Crystal record: Ba2ZrSnN4 (I-4)

This crystal was modelled from BaZrN2 (I-42d) by replacing 50% of the Zr by Hf in an ordered pattern, then replacing Hf by Sn.

Method
The geometry is from r2SCAN (our DFT code, 500 eV cutoff) under symmetry constraints. Single-point runs followed with the hybrid HSE06 (VASP). Values from PBEsol (our DFT code) follow a separate relaxation.

Computing times, on virtual CPUs of a shared AMD EPYC server
Method | k-points | One run
r2SCAN (our DFT code) | 5×5×5 | 31 s on 1 CPU
PBEsol (our DFT code) | 5×5×5 | 20 s on 1 CPU
HLE17 (VASP) | 5×5×5 | not given
mBJ (VASP) | 5×5×5 | not given
HSE06 (VASP) | 3×3×3 | not given
M06-HF (VASP) | 3×3×3 | not given
One run is the wall time to compute the 8-atom cell from scratch, at fixed geometry with those k-points, plus any analysis of its bands, orbitals and charges, which differs between methods.

Structure
The crystal is tetragonal (I-4). Its primitive cell in extended XYZ format, in Å:
8
Lattice="-3.0202 3.0202 4.2051 3.0202 -3.0202 4.2051 3.0202 3.0202 -4.2051" pbc="T T T"
N 1.503 0.964 3.146
N 3.984 1.518 1.06
N 1.518 2.056 -1.06
N -0.964 1.503 5.265
Sn 3.02 0 2.103
Zr 0 0 4.205
Ba 0 3.02 2.103
Ba 0 0 0

Stability
At 0 K, r2SCAN finds no imaginary vibration at the zone centre, though the machine-learned potential PET-OMAD-S finds it unstable, with imaginary vibration in a supercell of 64 atoms (down to 38i cm⁻¹).

Properties
Property | Method and value
Band gap (eV) | r2SCAN gives 2.49, HSE06 gives 3.09, PBEsol gives 1.97
Formation energy (eV/atom) | r2SCAN gives −0.920, PBEsol gives −0.825
Volume per atom (Å³) | r2SCAN gives 19.18, PBEsol gives 18.71
Mean static permittivity | r2SCAN gives 17.5, PBEsol gives 18.1
Bulk modulus (GPa) | PBEsol gives 82
Harmonic-mean electron mass (m_e) | r2SCAN gives 0.460, PBEsol gives 0.429

In r2SCAN the gap is direct; the valence edge is mainly N p. M06-HF typically makes a semiconductor's gap 4.5 eV too wide. The hybrid M06-HF in the program VASP disagrees on the band gap, giving 8.35 eV. mBJ in the program VASP disagrees on the harmonic-mean electron mass, giving 0.652 m_e.